Relaxed structures: HgTe

The outermost plane of Te on both faces of a (110) film of HgTe was replaced by S or Se. The film has 12 atoms in its cell. They relaxed, at the in-plane lattice that an earlier step gave it.

A (110) film of HgTe, about 14 Å thick, relaxed in PBE (Quantum ESPRESSO):
12
Lattice="6.6571 0 0 0 4.7072 0 0 0 24.7682" pbc="T T F"
Te 4.944 0 6.247
Hg 3.642 2.354 7.132
Hg 6.592 0 8.548
Te 1.545 2.354 9.004
Te 4.933 0 11.069
Hg 3.308 2.354 11.425
Hg 6.637 0 13.343
Te 1.604 2.354 13.699
Te 4.874 0 15.765
Hg 3.263 2.354 16.22
Hg 0.314 0 17.636
Te 1.615 2.354 18.521

A (110) film of HgTe, about 14 Å thick, with S for the outermost Te, relaxed in PBE (Quantum ESPRESSO):
12
Lattice="6.6571 0 0 0 4.7072 0 0 0 25.2269" pbc="T T F"
S 4.877 0 6.937
Hg 3.869 2.354 7.428
Hg 6.563 0 8.873
Te 1.553 2.354 9.115
Te 4.889 0 11.351
Hg 3.213 2.354 11.558
Hg 6.541 0 13.669
Te 1.56 2.354 13.876
Te 4.882 0 16.112
Hg 3.235 2.354 16.354
Hg 0.541 0 17.799
S 1.548 2.354 18.29

A (110) film of HgTe, about 14 Å thick, with Se for the outermost Te, relaxed in PBE (Quantum ESPRESSO):
12
Lattice="6.6571 0 0 0 4.7072 0 0 0 25.2269" pbc="T T F"
Se 4.917 0 6.741
Hg 3.783 2.354 7.396
Hg 6.567 0 8.854
Te 1.55 2.354 9.156
Te 4.902 0 11.336
Hg 3.246 2.354 11.585
Hg 6.574 0 13.641
Te 1.573 2.354 13.891
Te 4.878 0 16.071
Hg 3.238 2.354 16.373
Hg 0.454 0 17.831
Se 1.589 2.354 18.486
